Relaxed structures: C2H4N2S2

In C2H4N2S2, every S atom was replaced by Se or Te. Each began in the structure of C2H4N2S2, and the atoms and the lattice relaxed within its symmetry.

C2H4N2Se2 (P21/c), held on the lattice of C2H4N2S2, relaxed in HSE06+D3 (VASP):
{"group": "P2_1/c", "cell": {"a": 3.982, "b": 7.823, "c": 8.422, "beta": 107.64}, "sites": [["C", "4e", 0.1357, 0.6747, 0.6376], ["H", "4e", 0.0503, 0.6929, 0.1285], ["H", "4e", 0.2293, 0.1376, 0.0897], ["N", "4e", 0.0331, 0.0839, 0.993], ["Se", "4e", 0.4675, 0.5945, 0.8176]]}

C2H4N2Se2 (P21/c), held on the lattice of C2H4N2S2, relaxed in rVV10 (our DFT code):
{"group": "P2_1/c", "cell": {"a": 3.891, "b": 7.728, "c": 8.381, "beta": 106.23}, "sites": [["C", "4e", 0.1292, 0.6779, 0.6403], ["H", "4e", 0.0393, 0.6876, 0.1327], ["H", "4e", 0.2361, 0.1411, 0.0893], ["N", "4e", 0.0367, 0.0857, 0.9922], ["Se", "4e", 0.4649, 0.5933, 0.8214]]}

C2H4N2Se2 (P21/c), held on the lattice of C2H4N2S2, relaxed in r2SCAN+D3(BJ) (our DFT code):
{"group": "P2_1/c", "cell": {"a": 3.898, "b": 7.776, "c": 8.299, "beta": 106.26}, "sites": [["C", "4e", 0.1361, 0.678, 0.6362], ["H", "4e", 0.0506, 0.6886, 0.1256], ["H", "4e", 0.2302, 0.1383, 0.0919], ["N", "4e", 0.0329, 0.0849, 0.9942], ["Se", "4e", 0.4665, 0.5968, 0.8177]]}
